Relaxed structures from a DFT study of interstitial Ni in MoSe2 (P63/mmc)

They can include metastable forms and reference structures, such as a clean host or a free molecule. Learned potentials proposed many of the starting structures, and made any amorphous part.

A periodic cell (Mo18NiSe36), relaxed in HSE06:
55
Lattice="9.916 0 0 4.958 8.5875 0 0 0 13.0926" pbc="T T T"
Ni 3.293 1.899 0.571
Se 1.556 0.901 1.619
Se 5.048 0.914 1.618
Se 3.313 3.914 1.616
Se 8.262 0.958 1.673
Se 6.617 3.822 1.666
Se 9.911 3.821 1.664
Se 4.958 6.678 1.672
Se 8.264 6.675 1.663
Se 11.572 6.681 1.672
Mo 3.3 1.903 3.222
Mo 6.618 1.92 3.309
Mo 9.9 1.918 3.309
Mo 4.971 4.77 3.307
Mo 8.262 4.77 3.303
Mo 11.552 4.769 3.302
Mo 6.611 7.615 3.307
Mo 9.907 7.619 3.302
Mo 13.218 7.63 3.306
Se 1.682 0.971 4.9
Se 4.928 0.97 4.898
Se 8.262 0.954 4.947
Se 3.304 3.783 4.898
Se 6.616 3.821 4.947
Se 9.916 3.82 4.944
Se 4.957 6.678 4.946
Se 8.265 6.68 4.943
Se 11.568 6.679 4.943
Se 3.305 1.908 8.181
Se 6.613 1.909 8.16
Se 9.913 1.908 8.16
Se 4.96 4.771 8.16
Se 8.264 4.771 8.168
Se 11.567 4.773 8.16
Se 6.609 7.629 8.159
Se 9.918 7.63 8.16
Se 13.222 7.633 8.166
Mo 1.642 0.948 9.799
Mo 4.975 0.948 9.801
Mo 8.267 0.962 9.801
Mo 3.308 3.836 9.802
Mo 6.611 3.817 9.799
Mo 9.925 3.817 9.8
Mo 4.966 6.679 9.8
Mo 8.267 6.687 9.799
Mo 11.57 6.68 9.797
Se 3.303 1.906 11.424
Se 6.611 1.906 11.436
Se 9.916 1.905 11.436
Se 4.958 4.771 11.436
Se 8.265 4.77 11.434
Se 11.568 4.774 11.437
Se 6.609 7.633 11.437
Se 9.919 7.63 11.437
Se 13.221 7.632 11.434

A periodic cell (Mo18NiSe36, charge +2, net moment 2 μB), relaxed in DD-RSH-CAM:
55
Lattice="9.916 0 0 4.958 8.5875 0 0 0 13.0926" pbc="T T T"
Se 6.612 3.819 1.649
Se 4.957 6.686 1.65
Se 8.269 6.686 1.644
Se 1.653 0.97 1.687
Se 4.96 0.959 1.662
Se 8.265 0.96 1.663
Se 3.293 3.817 1.69
Se 9.928 3.818 1.686
Se 11.57 6.686 1.663
Mo 3.311 1.901 3.321
Mo 6.605 1.913 3.295
Mo 9.9 1.904 3.319
Mo 4.965 4.778 3.281
Mo 8.243 4.779 3.283
Mo 11.561 4.786 3.321
Mo 6.605 7.618 3.283
Mo 9.905 7.632 3.296
Mo 13.218 7.633 3.295
Se 1.653 0.941 4.94
Se 4.969 0.954 4.942
Se 8.256 0.954 4.943
Se 3.322 3.83 4.938
Se 6.612 3.831 4.928
Se 9.902 3.83 4.94
Se 4.968 6.679 4.928
Se 8.256 6.678 4.929
Se 11.57 6.696 4.942
Se 3.32 1.895 8.146
Se 9.9 1.895 8.148
Se 4.966 4.771 8.143
Se 8.253 4.772 8.145
Se 11.568 4.785 8.146
Se 6.609 7.617 8.143
Se 6.61 1.894 8.158
Se 9.924 7.634 8.157
Se 13.212 7.634 8.159
Mo 1.66 0.939 9.765
Mo 4.979 0.946 9.803
Mo 8.257 0.947 9.805
Mo 3.322 3.823 9.767
Mo 6.616 3.812 9.791
Mo 9.912 3.824 9.766
Mo 4.962 6.679 9.79
Mo 8.274 6.681 9.79
Mo 11.575 6.694 9.803
Se 3.293 1.908 11.398
Se 6.61 1.905 11.437
Se 9.928 1.909 11.397
Se 4.956 4.765 11.423
Se 8.262 4.766 11.424
Se 11.567 4.755 11.4
Se 6.61 7.626 11.423
Se 9.911 7.626 11.442
Se 13.223 7.626 11.436
Ni 1.661 2.857 13.09
